Relaxed structures: CoNiCu

One point defect at a time was put into CoNiCu: Cu-on-Co antisite (next to 4 Co, 4 Cu and 4 Ni); Co vacancy (next to 4 Co and 8 Cu); Co-on-Ni antisite (next to 4 Cu and 8 Ni). The perfect cell has 54 atoms. Its lattice was held, and the atoms relaxed.

CoNiCu (P4mm), spin-polarized, relaxed in r2SCAN:
{"group": "P4mm", "cell": {"a": 2.449, "c": 10.946}, "sites": [["Co", "1b", 0.5, 0.5, 0.1687], ["Co", "1b", 0.5, 0.5, 0.825], ["Cu", "1a", 0, 0, 0.3396], ["Cu", "1a", 0, 0, 0.997], ["Ni", "1a", 0, 0, 0.6644], ["Ni", "1b", 0.5, 0.5, 0.5053]]}

A neutral Cu-on-Co antisite (next to 4 Co, 4 Cu and 4 Ni) in CoNiCu (P4mm), 54-atom cell, spin-polarized, relaxed in r2SCAN:
{"group": "P4mm", "cell": {"a": 7.348, "c": 10.946}, "sites": [["Co", "1a", 0, 0, 0.8324], ["Co", "4d", 0.3331, 0.3331, 0.175], ["Co", "4d", 0.3334, 0.3334, 0.831], ["Co", "4e", 0, 0.3328, 0.8314], ["Co", "4e", 0, 0.3403, 0.1758], ["Cu", "1a", 0, 0, 0.1717], ["Cu", "1b", 0.5, 0.5, 0.0033], ["Cu", "1b", 0.5, 0.5, 0.6594], ["Cu", "4d", 0.1665, 0.1665, 0.6604], ["Cu", "4d", 0.1673, 0.1673, 0.0039], ["Cu", "4f", 0.1667, 0.5, 0.6605], ["Cu", "4f", 0.1668, 0.5, 0.0024], ["Ni", "1a", 0, 0, 0.494], ["Ni", "1b", 0.5, 0.5, 0.3353], ["Ni", "4d", 0.1664, 0.1664, 0.3356], ["Ni", "4d", 0.3327, 0.3327, 0.4942], ["Ni", "4e", 0, 0.3336, 0.4948], ["Ni", "4f", 0.1671, 0.5, 0.3356]]}

A neutral Cu-on-Co antisite (next to 4 Co, 4 Cu and 4 Ni) in CoNiCu (P4mm), 54-atom cell, spin-polarized, relaxed in PBEsol:
{"group": "P4mm", "cell": {"a": 7.344, "c": 10.723}, "sites": [["Co", "1a", 0, 0, 0.833], ["Co", "4d", 0.3334, 0.3334, 0.1745], ["Co", "4d", 0.3336, 0.3336, 0.832], ["Co", "4e", 0, 0.3331, 0.8324], ["Co", "4e", 0, 0.3395, 0.1745], ["Cu", "1a", 0, 0, 0.1702], ["Cu", "1b", 0.5, 0.5, 0.0027], ["Cu", "1b", 0.5, 0.5, 0.662], ["Cu", "4d", 0.1666, 0.1666, 0.6627], ["Cu", "4d", 0.1675, 0.1675, 0.0028], ["Cu", "4f", 0.1666, 0.5, 0.6627], ["Cu", "4f", 0.167, 0.5, 0.0021], ["Ni", "1a", 0, 0, 0.4947], ["Ni", "1b", 0.5, 0.5, 0.3335], ["Ni", "4d", 0.1671, 0.1671, 0.3335], ["Ni", "4d", 0.333, 0.333, 0.4951], ["Ni", "4e", 0, 0.3334, 0.4951], ["Ni", "4f", 0.1674, 0.5, 0.3337]]}

A neutral Co vacancy (next to 4 Co and 8 Cu) in CoNiCu (P4mm), 54-atom cell, spin-polarized, relaxed in PBEsol:
{"group": "P4mm", "cell": {"a": 7.344, "c": 10.723}, "sites": [["Co", "1a", 0, 0, 0.1722], ["Co", "4d", 0.3317, 0.3317, 0.8324], ["Co", "4d", 0.3334, 0.3334, 0.1745], ["Co", "4e", 0, 0.3323, 0.1731], ["Co", "4e", 0, 0.3392, 0.8324], ["Cu", "1b", 0.5, 0.5, 0.0022], ["Cu", "1b", 0.5, 0.5, 0.6629], ["Cu", "4d", 0.1653, 0.1653, 0.666], ["Cu", "4d", 0.1655, 0.1655, 0.9995], ["Cu", "4f", 0.1673, 0.5, 0.0034], ["Cu", "4f", 0.1674, 0.5, 0.6618], ["Ni", "1a", 0, 0, 0.4971], ["Ni", "1b", 0.5, 0.5, 0.3329], ["Ni", "4d", 0.1663, 0.1663, 0.333], ["Ni", "4d", 0.3332, 0.3332, 0.495], ["Ni", "4e", 0, 0.3323, 0.4961], ["Ni", "4f", 0.1659, 0.5, 0.3329]]}

A neutral Co-on-Ni antisite (next to 4 Cu and 8 Ni) in CoNiCu (P4mm), 54-atom cell, spin-polarized, relaxed in r2SCAN:
{"group": "P4mm", "cell": {"a": 7.348, "c": 10.946}, "sites": [["Co", "1a", 0, 0, 0.1753], ["Co", "1a", 0, 0, 0.4927], ["Co", "1a", 0, 0, 0.8316], ["Co", "4d", 0.3334, 0.3334, 0.8317], ["Co", "4d", 0.3337, 0.3337, 0.1739], ["Co", "4e", 0, 0.3334, 0.8316], ["Co", "4e", 0, 0.3335, 0.1749], ["Cu", "1b", 0.5, 0.5, 0.0027], ["Cu", "1b", 0.5, 0.5, 0.6608], ["Cu", "4d", 0.1666, 0.1666, 0.0031], ["Cu", "4d", 0.167, 0.167, 0.6615], ["Cu", "4f", 0.1665, 0.5, 0.0029], ["Cu", "4f", 0.1667, 0.5, 0.6605], ["Ni", "1b", 0.5, 0.5, 0.3352], ["Ni", "4d", 0.1671, 0.1671, 0.335], ["Ni", "4d", 0.3336, 0.3336, 0.4949], ["Ni", "4e", 0, 0.3315, 0.4949], ["Ni", "4f", 0.1672, 0.5, 0.3355]]}

A neutral Co-on-Ni antisite (next to 4 Cu and 8 Ni) in CoNiCu (P4mm), 54-atom cell, spin-polarized, relaxed in PBEsol:
{"group": "P4mm", "cell": {"a": 7.344, "c": 10.723}, "sites": [["Co", "1a", 0, 0, 0.1739], ["Co", "1a", 0, 0, 0.493], ["Co", "1a", 0, 0, 0.8328], ["Co", "4d", 0.3334, 0.3334, 0.8325], ["Co", "4d", 0.3336, 0.3336, 0.1738], ["Co", "4e", 0, 0.3334, 0.8325], ["Co", "4e", 0, 0.3337, 0.174], ["Cu", "1b", 0.5, 0.5, 0.0025], ["Cu", "1b", 0.5, 0.5, 0.6626], ["Cu", "4d", 0.1665, 0.1665, 0.6632], ["Cu", "4d", 0.1668, 0.1668, 0.0027], ["Cu", "4f", 0.1666, 0.5, 0.0026], ["Cu", "4f", 0.1666, 0.5, 0.6625], ["Ni", "1b", 0.5, 0.5, 0.3329], ["Ni", "4d", 0.1661, 0.1661, 0.3329], ["Ni", "4d", 0.3334, 0.3334, 0.4952], ["Ni", "4e", 0, 0.3315, 0.4954], ["Ni", "4f", 0.1664, 0.5, 0.3332]]}
